Relaxed structures: WFeNi6

Hydrostatic pressure was applied to WFeNi6. The atoms and the lattice relaxed at each pressure.

WFeNi6 (P4/mmm), spin-polarized, relaxed in r2SCAN (VASP):
{"group": "P4/mmm", "cell": {"a": 3.556, "c": 7.111}, "sites": [["Fe", "1b", 0, 0, 0.5], ["Ni", "1c", 0.5, 0.5, 0], ["Ni", "1d", 0.5, 0.5, 0.5], ["Ni", "4i", 0, 0.5, 0.2523], ["W", "1a", 0, 0, 0]]}

WFeNi6 (P4/mmm), at 2.5 GPa, spin-polarized, relaxed in PBEsol (VASP):
{"group": "P4/mmm", "cell": {"a": 3.538, "c": 7.029}, "sites": [["Fe", "1b", 0, 0, 0.5], ["Ni", "1c", 0.5, 0.5, 0], ["Ni", "1d", 0.5, 0.5, 0.5], ["Ni", "4i", 0, 0.5, 0.2534], ["W", "1a", 0, 0, 0]]}

WFeNi6 (P4/mmm), at 2.5 GPa, spin-polarized, relaxed in r2SCAN (VASP):
{"group": "P4/mmm", "cell": {"a": 3.545, "c": 7.083}, "sites": [["Fe", "1b", 0, 0, 0.5], ["Ni", "1c", 0.5, 0.5, 0], ["Ni", "1d", 0.5, 0.5, 0.5], ["Ni", "4i", 0, 0.5, 0.2526], ["W", "1a", 0, 0, 0]]}

WFeNi6 (P4/mmm), at 5 GPa, spin-polarized, relaxed in PBEsol (VASP):
{"group": "P4/mmm", "cell": {"a": 3.527, "c": 7.005}, "sites": [["Fe", "1b", 0, 0, 0.5], ["Ni", "1c", 0.5, 0.5, 0], ["Ni", "1d", 0.5, 0.5, 0.5], ["Ni", "4i", 0, 0.5, 0.2538], ["W", "1a", 0, 0, 0]]}

WFeNi6 (P4/mmm), at 5 GPa, spin-polarized, relaxed in r2SCAN (VASP):
{"group": "P4/mmm", "cell": {"a": 3.534, "c": 7.057}, "sites": [["Fe", "1b", 0, 0, 0.5], ["Ni", "1c", 0.5, 0.5, 0], ["Ni", "1d", 0.5, 0.5, 0.5], ["Ni", "4i", 0, 0.5, 0.253], ["W", "1a", 0, 0, 0]]}

WFeNi6 (P4/mmm), at 7.5 GPa, spin-polarized, relaxed in PBEsol (VASP):
{"group": "P4/mmm", "cell": {"a": 3.517, "c": 6.982}, "sites": [["Fe", "1b", 0, 0, 0.5], ["Ni", "1c", 0.5, 0.5, 0], ["Ni", "1d", 0.5, 0.5, 0.5], ["Ni", "4i", 0, 0.5, 0.2541], ["W", "1a", 0, 0, 0]]}

WFeNi6 (P4/mmm), at 7.5 GPa, spin-polarized, relaxed in r2SCAN (VASP):
{"group": "P4/mmm", "cell": {"a": 3.524, "c": 7.031}, "sites": [["Fe", "1b", 0, 0, 0.5], ["Ni", "1c", 0.5, 0.5, 0], ["Ni", "1d", 0.5, 0.5, 0.5], ["Ni", "4i", 0, 0.5, 0.2533], ["W", "1a", 0, 0, 0]]}

WFeNi6 (P4/mmm), at 10 GPa, spin-polarized, relaxed in PBEsol (VASP):
{"group": "P4/mmm", "cell": {"a": 3.507, "c": 6.96}, "sites": [["Fe", "1b", 0, 0, 0.5], ["Ni", "1c", 0.5, 0.5, 0], ["Ni", "1d", 0.5, 0.5, 0.5], ["Ni", "4i", 0, 0.5, 0.2543], ["W", "1a", 0, 0, 0]]}

WFeNi6 (P4/mmm), at 10 GPa, spin-polarized, relaxed in r2SCAN (VASP):
{"group": "P4/mmm", "cell": {"a": 3.514, "c": 7.008}, "sites": [["Fe", "1b", 0, 0, 0.5], ["Ni", "1c", 0.5, 0.5, 0], ["Ni", "1d", 0.5, 0.5, 0.5], ["Ni", "4i", 0, 0.5, 0.2536], ["W", "1a", 0, 0, 0]]}
